Relaxed structures: Ge5Si3

Biaxial strain was applied to Ge5Si3 in the (0001) plane. Positive strain is tensile. The atoms and the rest of the lattice relaxed, so that the only stress is the imposed one.

Ge5Si3 (P3m1), relaxed in r2SCAN (VASP):
{"group": "P3m1", "cell": {"a": 3.936, "c": 25.851}, "sites": [["Ge", "1a", 0, 0, 0.2002], ["Ge", "1a", 0, 0, 0.2947], ["Ge", "1a", 0, 0, 0.4558], ["Ge", "1a", 0, 0, 0.7977], ["Ge", "1b", "1/3", "2/3", 0.1671], ["Ge", "1b", "1/3", "2/3", 0.5789], ["Ge", "1b", "1/3", "2/3", 0.6748], ["Ge", "1c", "2/3", "1/3", 0.3274], ["Ge", "1c", "2/3", "1/3", 0.4228], ["Ge", "1c", "2/3", "1/3", 0.831], ["Si", "1a", 0, 0, 0.0445], ["Si", "1a", 0, 0, 0.5483], ["Si", "1a", 0, 0, 0.7053], ["Si", "1a", 0, 0, 0.9534], ["Si", "1b", "1/3", "2/3", 0.0735], ["Si", "1c", "2/3", "1/3", 0.9245]]}

Ge5Si3 (P3m1), -1.2% biaxial strain in the (0001) plane, relaxed in r2SCAN (VASP):
{"group": "P3m1", "cell": {"a": 3.889, "c": 25.95}, "sites": [["Ge", "1a", 0, 0, 0.2004], ["Ge", "1a", 0, 0, 0.2944], ["Ge", "1a", 0, 0, 0.4561], ["Ge", "1a", 0, 0, 0.7975], ["Ge", "1b", "1/3", "2/3", 0.1668], ["Ge", "1b", "1/3", "2/3", 0.5792], ["Ge", "1b", "1/3", "2/3", 0.6745], ["Ge", "1c", "2/3", "1/3", 0.3277], ["Ge", "1c", "2/3", "1/3", 0.4225], ["Ge", "1c", "2/3", "1/3", 0.8313], ["Si", "1a", 0, 0, 0.0443], ["Si", "1a", 0, 0, 0.5482], ["Si", "1a", 0, 0, 0.7055], ["Si", "1a", 0, 0, 0.9536], ["Si", "1b", "1/3", "2/3", 0.0737], ["Si", "1c", "2/3", "1/3", 0.9242]]}

Ge5Si3 (P3m1), -1.2% biaxial strain in the (0001) plane, relaxed in PBEsol (GPAW):
{"group": "P3m1", "cell": {"a": 3.896, "c": 25.999}, "sites": [["Ge", "1a", 0, 0, 0.2003], ["Ge", "1a", 0, 0, 0.2943], ["Ge", "1a", 0, 0, 0.4561], ["Ge", "1a", 0, 0, 0.7977], ["Ge", "1b", "1/3", "2/3", 0.1666], ["Ge", "1b", "1/3", "2/3", 0.5793], ["Ge", "1b", "1/3", "2/3", 0.6745], ["Ge", "1c", "2/3", "1/3", 0.3277], ["Ge", "1c", "2/3", "1/3", 0.4225], ["Ge", "1c", "2/3", "1/3", 0.8315], ["Si", "1a", 0, 0, 0.0443], ["Si", "1a", 0, 0, 0.5482], ["Si", "1a", 0, 0, 0.7056], ["Si", "1a", 0, 0, 0.9537], ["Si", "1b", "1/3", "2/3", 0.0735], ["Si", "1c", "2/3", "1/3", 0.9245]]}

Ge5Si3 (P3m1), +1.2% biaxial strain in the (0001) plane, relaxed in r2SCAN (VASP):
{"group": "P3m1", "cell": {"a": 3.983, "c": 25.762}, "sites": [["Ge", "1a", 0, 0, 0.2], ["Ge", "1a", 0, 0, 0.295], ["Ge", "1a", 0, 0, 0.4555], ["Ge", "1a", 0, 0, 0.7979], ["Ge", "1b", "1/3", "2/3", 0.1674], ["Ge", "1b", "1/3", "2/3", 0.5786], ["Ge", "1b", "1/3", "2/3", 0.675], ["Ge", "1c", "2/3", "1/3", 0.3272], ["Ge", "1c", "2/3", "1/3", 0.4231], ["Ge", "1c", "2/3", "1/3", 0.8307], ["Si", "1a", 0, 0, 0.0447], ["Si", "1a", 0, 0, 0.5485], ["Si", "1a", 0, 0, 0.7051], ["Si", "1a", 0, 0, 0.9533], ["Si", "1b", "1/3", "2/3", 0.0733], ["Si", "1c", "2/3", "1/3", 0.9247]]}

Ge5Si3 (P3m1), +1.2% biaxial strain in the (0001) plane, relaxed in PBEsol (GPAW):
{"group": "P3m1", "cell": {"a": 3.99, "c": 25.775}, "sites": [["Ge", "1a", 0, 0, 0.1997], ["Ge", "1a", 0, 0, 0.2948], ["Ge", "1a", 0, 0, 0.4555], ["Ge", "1a", 0, 0, 0.7982], ["Ge", "1b", "1/3", "2/3", 0.1672], ["Ge", "1b", "1/3", "2/3", 0.5787], ["Ge", "1b", "1/3", "2/3", 0.6751], ["Ge", "1c", "2/3", "1/3", 0.3271], ["Ge", "1c", "2/3", "1/3", 0.4231], ["Ge", "1c", "2/3", "1/3", 0.8309], ["Si", "1a", 0, 0, 0.0447], ["Si", "1a", 0, 0, 0.5486], ["Si", "1a", 0, 0, 0.7051], ["Si", "1a", 0, 0, 0.9533], ["Si", "1b", "1/3", "2/3", 0.073], ["Si", "1c", "2/3", "1/3", 0.925]]}

Ge5Si3 (P3m1), +2.4% biaxial strain in the (0001) plane, relaxed in r2SCAN (VASP):
{"group": "P3m1", "cell": {"a": 4.03, "c": 25.682}, "sites": [["Ge", "1a", 0, 0, 0.1998], ["Ge", "1a", 0, 0, 0.2952], ["Ge", "1a", 0, 0, 0.4553], ["Ge", "1a", 0, 0, 0.7982], ["Ge", "1b", "1/3", "2/3", 0.1677], ["Ge", "1b", "1/3", "2/3", 0.5783], ["Ge", "1b", "1/3", "2/3", 0.6752], ["Ge", "1c", "2/3", "1/3", 0.3269], ["Ge", "1c", "2/3", "1/3", 0.4233], ["Ge", "1c", "2/3", "1/3", 0.8304], ["Si", "1a", 0, 0, 0.0449], ["Si", "1a", 0, 0, 0.5486], ["Si", "1a", 0, 0, 0.7049], ["Si", "1a", 0, 0, 0.9531], ["Si", "1b", "1/3", "2/3", 0.0732], ["Si", "1c", "2/3", "1/3", 0.9249]]}

Ge5Si3 (P3m1), +2.4% biaxial strain in the (0001) plane, relaxed in PBEsol (GPAW):
{"group": "P3m1", "cell": {"a": 4.038, "c": 25.658}, "sites": [["Ge", "1a", 0, 0, 0.1994], ["Ge", "1a", 0, 0, 0.295], ["Ge", "1a", 0, 0, 0.4553], ["Ge", "1a", 0, 0, 0.7985], ["Ge", "1b", "1/3", "2/3", 0.1674], ["Ge", "1b", "1/3", "2/3", 0.5784], ["Ge", "1b", "1/3", "2/3", 0.6755], ["Ge", "1c", "2/3", "1/3", 0.3268], ["Ge", "1c", "2/3", "1/3", 0.4234], ["Ge", "1c", "2/3", "1/3", 0.8305], ["Si", "1a", 0, 0, 0.0449], ["Si", "1a", 0, 0, 0.549], ["Si", "1a", 0, 0, 0.7049], ["Si", "1a", 0, 0, 0.953], ["Si", "1b", "1/3", "2/3", 0.0726], ["Si", "1c", "2/3", "1/3", 0.9253]]}

Ge5Si3 (P3m1), +2.4% biaxial strain in the (0001) plane, other dimensions held, relaxed in r2SCAN (VASP):
{"group": "P3m1", "cell": {"a": 4.03, "c": 25.851}, "sites": [["Ge", "1a", 0, 0, 0.1998], ["Ge", "1a", 0, 0, 0.2951], ["Ge", "1a", 0, 0, 0.4554], ["Ge", "1a", 0, 0, 0.7981], ["Ge", "1b", "1/3", "2/3", 0.1676], ["Ge", "1b", "1/3", "2/3", 0.5785], ["Ge", "1b", "1/3", "2/3", 0.6752], ["Ge", "1c", "2/3", "1/3", 0.327], ["Ge", "1c", "2/3", "1/3", 0.4232], ["Ge", "1c", "2/3", "1/3", 0.8305], ["Si", "1a", 0, 0, 0.0448], ["Si", "1a", 0, 0, 0.5485], ["Si", "1a", 0, 0, 0.7051], ["Si", "1a", 0, 0, 0.9532], ["Si", "1b", "1/3", "2/3", 0.0732], ["Si", "1c", "2/3", "1/3", 0.9248]]}

Ge5Si3 (P3m1), +2.4% biaxial strain in the (0001) plane, other dimensions held, relaxed in PBEsol (GPAW):
{"group": "P3m1", "cell": {"a": 4.038, "c": 25.882}, "sites": [["Ge", "1a", 0, 0, 0.1995], ["Ge", "1a", 0, 0, 0.2949], ["Ge", "1a", 0, 0, 0.4555], ["Ge", "1a", 0, 0, 0.7984], ["Ge", "1b", "1/3", "2/3", 0.1672], ["Ge", "1b", "1/3", "2/3", 0.5786], ["Ge", "1b", "1/3", "2/3", 0.6754], ["Ge", "1c", "2/3", "1/3", 0.327], ["Ge", "1c", "2/3", "1/3", 0.4233], ["Ge", "1c", "2/3", "1/3", 0.8307], ["Si", "1a", 0, 0, 0.0447], ["Si", "1a", 0, 0, 0.5488], ["Si", "1a", 0, 0, 0.7051], ["Si", "1a", 0, 0, 0.9532], ["Si", "1b", "1/3", "2/3", 0.0728], ["Si", "1c", "2/3", "1/3", 0.9251]]}
